Computed properties of Sr2Pd4As3 (I-4m2)

The starting structure is a calculated one, made by putting other elements into a structure from the Materials Project or the Crystallography Open Database and relaxing it with the learned potential PET-OMat.

How was it computed?
Our DFT code relaxed the cell in r2SCAN, with our DFT code's soft PAW datasets, plane waves to 500 eV, Gaussian smearing of 0.1 eV. That geometry also served for the hybrid HSE06 (our DFT code). A copy was also relaxed with PBEsol (our DFT code).

Computing times, on virtual CPUs of a shared AMD EPYC server
Method | k-points | One run
r2SCAN (our DFT code) | 7×7×7 | 93 s on 1 CPU
r2SCAN (VASP) | 7×7×7 | not given
PBEsol (our DFT code) | 7×7×7 | 73 s on 1 CPU
SCAN+rVV10 (VASP) | 7×7×7 | not given
r2SCAN+D3(BJ)-ATM (our DFT code) | 7×7×7 | 60 s on 1 CPU
HSE06 (our DFT code) | 7×7×7 | 68 s on 12 CPUs
HSE12s (our DFT code) | 7×7×7 | 92 s on 12 CPUs
One run is the wall time to compute the 9-atom cell from scratch, at fixed geometry with those k-points, plus any analysis of its bands, orbitals and charges, which differs between methods.

HSE06 tends to make a metal's bands too wide and its moments too large, so a GGA is often nearer to measurement. The density of states is a broadened average over interpolated bands, and can be 20% or more from the value at the Fermi level itself.

Where are the atoms?
The crystal is tetragonal (I-4m2). Its primitive cell in POSCAR format:
Sr2Pd4As3
1.0
4.3177 0 0
0 4.3177 0
-2.1589 2.1589 10.0508
As Sr Pd
3 2 4
Direct
0.75 0.75 0.5
0.4278 0.5722 0.8556
0.5722 0.4278 0.1444
0.1283 0.8717 0.2565
0.8717 0.1283 0.7435
0.3047 0.6953 0.6094
0.6953 0.3047 0.3906
0.9998 0.5002 0.9997
0.5002 0.9998 0.0003

What does the calculation predict?
Property | r2SCAN | HSE06 | PBEsol
Formation energy (eV/atom) | −0.897 | n/a | −0.817
Volume per atom (Å³) | 20.82 | n/a | 20.24
Bulk modulus (GPa) | n/a | n/a | 97
Density of states at E_F (states/eV per atom) | 0.46 | 0.33 | 0.51
Highest phonon at Γ (cm⁻¹) | n/a | n/a | 265

It has no band gap in r2SCAN. It has none in HSE06 or HSE12s either. With 9×9×9 k-points in place of 7×7×7, r2SCAN gives a density of states at E_F of 0.38 states/eV per atom.

What is known of its stability?
At 0 K, PBEsol finds no imaginary vibration at the zone centre.